Relaxed structures: Al4P3As

In Al4P3As, every P atom was replaced by N or Sb. Each began in the structure of Al4P3As, and the atoms and the lattice relaxed within its symmetry.

Al4N3As (R3m), unstable to distortion according to a learned potential, relaxed in PBEsol (VASP):
{"group": "R3m", "cell": {"a": 3.048, "c": 38.769}, "sites": [["Al", "3a", 0, 0, 0.2635], ["Al", "3a", 0, 0, 0.5313], ["Al", "3a", 0, 0, 0.7282], ["Al", "3a", 0, 0, 0.9957], ["As", "3a", 0, 0, 0.7936], ["N", "3a", 0, 0, 0.0447], ["N", "3a", 0, 0, 0.3125], ["N", "3a", 0, 0, 0.5807]]}

Al4Sb3As (R3m), relaxed in PBE (CP2K):
{"group": "R3m", "cell": {"a": 4.326, "c": 42.376}, "sites": [["Al", "3a", 0, 0, 0.2463], ["Al", "3a", 0, 0, 0.5036], ["Al", "3a", 0, 0, 0.7511], ["Al", "3a", 0, 0, 0.9988], ["As", "3a", 0, 0, 0.1874], ["Sb", "3a", 0, 0, 0.4399], ["Sb", "3a", 0, 0, 0.6876], ["Sb", "3a", 0, 0, 0.9352]]}
